Tetragonal Cs2NaLaBr2Cl4 from first principles

This crystal was built from Cs2NaLaCl6 (Fm-3m) by replacing 33.3% of the Cl by Br in an ordered pattern.

Method
Structure relaxed by PBEsol in the program VASP. Also run on that structure: the hybrid HSE06@PBE (GPAW). Relaxed separately: the machine-learned potential SevenNet-l3i5+D3(BJ).

Computing times, on virtual CPUs of a shared Intel Xeon server
Method | k-points | One run
PBEsol (VASP) | 4×4×4 | not given
HSE06@PBE (GPAW) | 2×2×2 | 89 s on 2 CPUs
SevenNet-l3i5+D3(BJ) | n/a | under 1 s on 1 CPU
One run is the wall time to compute the 10-atom cell from scratch, at fixed geometry with those k-points, plus any analysis of its bands, orbitals and charges, which differs between methods.

A machine-learned potential finds that this structure, once disturbed, distorts and gains at least 7 meV per atom. The formation energy's elemental references include the Br2 molecule.

Properties
Method | Band gap (eV) | Formation energy (eV/atom) | Volume per atom (Å³) | Mean electronic permittivity
PBEsol | 4.67 | −2.117 | 34.24 | 2.90
HSE06@PBE | 6.19 | n/a | n/a | n/a
SevenNet-l3i5+D3(BJ) | n/a | −2.234 | 34.83 | n/a

In PBEsol the gap is direct; the valence edge is mainly Br p and Cl p; the conduction edge is mainly La f.

Stability
At 0 K, PBEsol finds it unstable, with imaginary vibration at the zone centre (down to 44i cm⁻¹).

Structure
The crystal is tetragonal (I4/mmm). Its primitive cell in extended XYZ format, in Å:
10
Lattice="0 5.7668 5.4487 5.4487 0 5.4487 5.4487 5.7668 0" pbc="T T T"
Na 5.449 5.767 5.449
Cl 2.729 5.767 5.449
Cl 5.449 5.767 2.729
Cl 8.169 5.767 5.449
Cl 5.449 5.767 8.169
Br 5.449 2.903 5.449
Br 5.449 8.631 5.449
Cs 8.173 8.65 8.173
Cs 2.724 2.883 2.724
La 0 0 0

Na has 2 Br at 2.86 and 4 Cl at 2.72 Å; La has 2 Br at 2.90 and 4 Cl at 2.73 Å.